Relaxed structures: Co3PtGeSi3

Biaxial strain was applied to Co3PtGeSi3 in the (11-20) plane. Positive strain is tensile. Indices refer to the conventional cell of the ordered crystal (R3). The atoms and the rest of the lattice relaxed, so that the only stress is the imposed one.

Co3PtGeSi3 (R3), -0.75% biaxial strain in the (11-20) plane, relaxed in PBE (VASP):
8
Lattice="3.2527 0.0008 3.2532 0.0961 -4.5688 -0.0015 3.2584 -0.0012 -3.259" pbc="T T T"
Si 3.221 -1.537 -2.307
Co 2.691 -3.933 -1.629
Co 4.935 -0.694 -0.699
Ge 4.428 -3.066 -0.007
Pt 2.332 -1.605 -0.003
Si 1.612 -3.857 0.649
Si 3.851 -0.622 1.661
Co 3.36 -2.963 2.305

Co3PtGeSi3 (R3), +0.75% biaxial strain in the (11-20) plane, relaxed in PBE (VASP):
8
Lattice="3.3068 -0.0013 3.2101 0.0975 -4.6379 0.0016 3.3027 0.0009 -3.206" pbc="T T T"
Si 3.277 -1.544 -2.274
Co 2.722 -4.007 -1.593
Co 5.009 -0.693 -0.681
Ge 4.495 -3.105 0.007
Pt 2.366 -1.644 0.002
Si 1.638 -3.918 0.636
Si 3.911 -0.631 1.633
Co 3.41 -3.012 2.293

Co3PtGeSi3 (R3), +1.5% biaxial strain in the (11-20) plane, relaxed in PBE (VASP):
8
Lattice="3.3327 -0.0026 3.1896 0.0982 -4.6724 0.0035 3.326 0.0021 -3.1827" pbc="T T T"
Si 3.307 -1.545 -2.26
Co 2.736 -4.048 -1.576
Co 5.046 -0.691 -0.676
Ge 4.53 -3.125 0.013
Pt 2.384 -1.665 0.004
Si 1.65 -3.947 0.63
Si 3.939 -0.635 1.619
Co 3.434 -3.035 2.289

Co3PtGeSi3 (R3), +1.5% biaxial strain in the (11-20) plane, other dimensions held, relaxed in PBE (VASP):
8
Lattice="3.3294 -0.0002 3.2312 0.0982 -4.6724 0 3.3294 -0.0002 -3.2312" pbc="T T T"
Si 3.307 -1.545 -2.291
Co 2.722 -4.059 -1.608
Co 5.05 -0.682 -0.713
Ge 4.533 -3.131 0.003
Pt 2.401 -1.669 0
Si 1.646 -3.947 0.629
Si 3.933 -0.639 1.649
Co 3.436 -3.019 2.331
